Relaxed structures: CO2

Hydrostatic pressure was applied to CO2. The atoms and the lattice relaxed at each pressure.

CO2 (Pbcn), relaxed in HSE06+D3 (VASP):
{"group": "Pbcn", "cell": {"a": 4.866, "b": 6.423, "c": 5.954}, "sites": [["C", "4c", 0, 0.1511, 0.75], ["O", "8d", 0.1982, 0.1503, 0.6412]]}

CO2 (Pbcn), relaxed in rev-vdW-DF2 (VASP):
{"group": "Pbcn", "cell": {"a": 4.784, "b": 6.283, "c": 5.809}, "sites": [["C", "4c", 0, 0.1476, 0.75], ["O", "8d", 0.204, 0.1468, 0.6375]]}

CO2 (Pbcn), relaxed in r2SCAN+D3(BJ) (VASP):
{"group": "Pbcn", "cell": {"a": 4.723, "b": 6.195, "c": 5.669}, "sites": [["C", "4c", 0, 0.1461, 0.75], ["O", "8d", 0.2054, 0.1452, 0.6355]]}

CO2 (Pbcn), relaxed in vdW-DF2 (VASP):
{"group": "Pbcn", "cell": {"a": 4.782, "b": 6.295, "c": 5.877}, "sites": [["C", "4c", 0, 0.1499, 0.75], ["O", "8d", 0.2045, 0.149, 0.6388]]}

CO2 (Pbcn), relaxed in LDA (SIESTA):
{"group": "Pbcn", "cell": {"a": 4.5, "b": 5.894, "c": 5.323}, "sites": [["C", "4c", 0, 0.1397, 0.75], ["O", "8d", 0.2204, 0.1386, 0.6303]]}

CO2 (Pbcn), at 0.5 GPa, relaxed in HSE06+D3 (VASP):
{"group": "Pbcn", "cell": {"a": 4.761, "b": 6.289, "c": 5.84}, "sites": [["C", "4c", 0, 0.1492, 0.75], ["O", "8d", 0.2033, 0.1483, 0.64]]}

CO2 (Pbcn), at 0.5 GPa, relaxed in rev-vdW-DF2 (VASP):
{"group": "Pbcn", "cell": {"a": 4.701, "b": 6.158, "c": 5.719}, "sites": [["C", "4c", 0, 0.1453, 0.75], ["O", "8d", 0.2086, 0.1443, 0.6371]]}

CO2 (Pbcn), at 0.5 GPa, relaxed in r2SCAN+D3(BJ) (VASP):
{"group": "Pbcn", "cell": {"a": 4.654, "b": 6.095, "c": 5.605}, "sites": [["C", "4c", 0, 0.1447, 0.75], ["O", "8d", 0.2092, 0.1438, 0.6352]]}

CO2 (Pbcn), at 0.5 GPa, relaxed in vdW-DF2 (VASP):
{"group": "Pbcn", "cell": {"a": 4.711, "b": 6.187, "c": 5.816}, "sites": [["C", "4c", 0, 0.1481, 0.75], ["O", "8d", 0.2081, 0.147, 0.6383]]}

CO2 (Pbcn), at 0.5 GPa, relaxed in LDA (SIESTA):
{"group": "Pbcn", "cell": {"a": 4.464, "b": 5.826, "c": 5.287}, "sites": [["C", "4c", 0, 0.1385, 0.75], ["O", "8d", 0.2228, 0.1372, 0.6305]]}

CO2 (Pbcn), at 1 GPa, relaxed in HSE06+D3 (VASP):
{"group": "Pbcn", "cell": {"a": 4.688, "b": 6.194, "c": 5.762}, "sites": [["C", "4c", 0, 0.147, 0.75], ["O", "8d", 0.2068, 0.146, 0.639]]}

CO2 (Pbcn), at 1 GPa, relaxed in rev-vdW-DF2 (VASP):
{"group": "Pbcn", "cell": {"a": 4.643, "b": 6.069, "c": 5.65}, "sites": [["C", "4c", 0, 0.1443, 0.75], ["O", "8d", 0.2118, 0.1432, 0.6365]]}

CO2 (Pbcn), at 1 GPa, relaxed in r2SCAN+D3(BJ) (VASP):
{"group": "Pbcn", "cell": {"a": 4.602, "b": 6.017, "c": 5.554}, "sites": [["C", "4c", 0, 0.1437, 0.75], ["O", "8d", 0.212, 0.1426, 0.6349]]}

CO2 (Pbcn), at 1 GPa, relaxed in vdW-DF2 (VASP):
{"group": "Pbcn", "cell": {"a": 4.66, "b": 6.11, "c": 5.755}, "sites": [["C", "4c", 0, 0.1466, 0.75], ["O", "8d", 0.2109, 0.1454, 0.6379]]}

CO2 (Pbcn), at 1 GPa, relaxed in LDA (SIESTA):
{"group": "Pbcn", "cell": {"a": 4.435, "b": 5.772, "c": 5.253}, "sites": [["C", "4c", 0, 0.1376, 0.75], ["O", "8d", 0.2245, 0.1362, 0.6302]]}

CO2 (Pbcn), at 1.5 GPa, relaxed in HSE06+D3 (VASP):
{"group": "Pbcn", "cell": {"a": 4.635, "b": 6.119, "c": 5.692}, "sites": [["C", "4c", 0, 0.1458, 0.75], ["O", "8d", 0.2096, 0.1447, 0.6382]]}

CO2 (Pbcn), at 1.5 GPa, relaxed in rev-vdW-DF2 (VASP):
{"group": "Pbcn", "cell": {"a": 4.595, "b": 6.001, "c": 5.594}, "sites": [["C", "4c", 0, 0.1433, 0.75], ["O", "8d", 0.2143, 0.1421, 0.6359]]}

CO2 (Pbcn), at 1.5 GPa, relaxed in r2SCAN+D3(BJ) (VASP):
{"group": "Pbcn", "cell": {"a": 4.56, "b": 5.955, "c": 5.509}, "sites": [["C", "4c", 0, 0.1428, 0.75], ["O", "8d", 0.2143, 0.1416, 0.6345]]}

CO2 (Pbcn), at 1.5 GPa, relaxed in vdW-DF2 (VASP):
{"group": "Pbcn", "cell": {"a": 4.617, "b": 6.048, "c": 5.705}, "sites": [["C", "4c", 0, 0.1455, 0.75], ["O", "8d", 0.2133, 0.1443, 0.6375]]}

CO2 (Pbcn), at 1.5 GPa, relaxed in LDA (SIESTA):
{"group": "Pbcn", "cell": {"a": 4.412, "b": 5.732, "c": 5.221}, "sites": [["C", "4c", 0, 0.1371, 0.75], ["O", "8d", 0.2259, 0.1356, 0.63]]}
